Relaxed structures: GaAl2N3

In GaAl2N3, a fraction x of the Ga atoms was replaced by In. Every composition used one cell of 12 atoms with 2 of these sites, and the atoms and the lattice relaxed.

InAl2N3 (Pm), relaxed in PBE (VASP):
{"group": "Pm", "cell": {"a": 5.659, "b": 3.252, "c": 8.003, "beta": 90.1}, "sites": [["Al", "1a", 0.3297, 0, 0.3341], ["Al", "1b", 0.1696, 0.5, 0.6538], ["Al", "1b", 0.4971, 0.5, 0.0101], ["Al", "1b", 0.8328, 0.5, 0.3354], ["In", "1a", 0.0091, 0, 0.9995], ["In", "1a", 0.6586, 0, 0.6697], ["N", "1a", 0.3076, 0, 0.5704], ["N", "1a", 0.6408, 0, 0.9395], ["N", "1a", 0.9991, 0, 0.2686], ["N", "1b", 0.2026, 0.5, 0.8926], ["N", "1b", 0.4957, 0.5, 0.255], ["N", "1b", 0.8573, 0.5, 0.5714]]}
